Relaxed structures: NbWSe4

One point defect at a time was put into NbWSe4: Se vacancy (next to 3 W); Se vacancy (next to 3 Nb); W-on-Nb antisite. The perfect cell has 24 atoms. Its lattice was held, and the atoms relaxed.

A neutral Se vacancy (next to 3 W) in NbWSe4 (P-6m2), 24-atom cell, relaxed in rev-vdW-DF2 (VASP):
{"group": "P3m1", "cell": {"a": 6.747, "c": 12.928}, "sites": [["Nb", "1a", 0, 0, 0.9997], ["Nb", "3d", 0.5004, 0.0008, 0.9999], ["Se", "1a", 0, 0, 0.3683], ["Se", "1c", "2/3", "1/3", 0.1323], ["Se", "1c", "2/3", "1/3", 0.8668], ["Se", "3d", 0.0067, 0.5033, 0.3737], ["Se", "3d", 0.1667, 0.3333, 0.1318], ["Se", "3d", 0.1667, 0.3335, 0.8673], ["Se", "3d", 0.5008, 0.0016, 0.6277], ["W", "1c", "2/3", "1/3", 0.4997], ["W", "3d", 0.1597, 0.3194, 0.5003]]}

A neutral Se vacancy (next to 3 Nb) in NbWSe4 (P-6m2), 24-atom cell, relaxed in rev-vdW-DF2 (VASP):
{"group": "P3m1", "cell": {"a": 6.747, "c": 12.928}, "sites": [["Nb", "1b", "1/3", "2/3", 0.9966], ["Nb", "3d", 0.3658, 0.1829, 0.9965], ["Se", "1a", 0, 0, 0.8923], ["Se", "1b", "1/3", "2/3", 0.3722], ["Se", "1b", "1/3", "2/3", 0.6286], ["Se", "3d", 0.003, 0.5015, 0.1329], ["Se", "3d", 0.3325, 0.1663, 0.6289], ["Se", "3d", 0.3333, 0.1667, 0.372], ["Se", "3d", 0.5, 0, 0.8608], ["W", "1a", 0, 0, 0.5003], ["W", "3d", 0.5, 0.0001, 0.5006]]}

A neutral W-on-Nb antisite in NbWSe4 (P-6m2), 24-atom cell, relaxed in rev-vdW-DF2 (VASP):
{"group": "P-6m2", "cell": {"a": 6.747, "c": 12.928}, "sites": [["Nb", "3j", 0.5069, 0.0138, 0], ["Se", "2g", 0, 0, 0.3715], ["Se", "2i", "2/3", "1/3", 0.1376], ["Se", "6n", 0.0001, 0.5001, 0.3717], ["Se", "6n", 0.1655, 0.3309, 0.1289], ["W", "1a", 0, 0, 0], ["W", "1f", "2/3", "1/3", 0.5], ["W", "3k", 0.1666, 0.3332, 0.5]]}
